Relaxed structures: YNbO4

In YNbO4, every Y atom was replaced by Sc, La or Lu. Each began in the structure of YNbO4, and the atoms and the lattice relaxed within its symmetry.

ScNbO4 (Cmmm), unstable to distortion according to a learned potential, relaxed in PBE (GPAW):
{"group": "Cmmm", "cell": {"a": 6.693, "b": 6.906, "c": 3.129}, "sites": [["Nb", "2c", 0, 0.5, 0.5], ["O", "4h", 0.2069, 0, 0.5], ["O", "4i", 0, 0.3138, 0], ["Sc", "2a", 0, 0, 0]]}

LuNbO4 (Cmmm), unstable to distortion according to a learned potential, relaxed in PBE (GPAW):
{"group": "Cmmm", "cell": {"a": 6.884, "b": 7.084, "c": 3.21}, "sites": [["Lu", "2a", 0, 0, 0], ["Nb", "2c", 0, 0.5, 0.5], ["O", "4h", 0.2168, 0, 0.5], ["O", "4i", 0, 0.3198, 0]]}

LaNbO4 (Cmmm), held on the lattice of YNbO4, relaxed in PBE (GPAW):
{"group": "Cmmm", "cell": {"a": 6.931, "b": 7.163, "c": 3.237}, "sites": [["La", "2a", 0, 0, 0], ["Nb", "2c", 0, 0.5, 0.5], ["O", "4h", 0.2296, 0, 0.5], ["O", "4i", 0, 0.3264, 0]]}
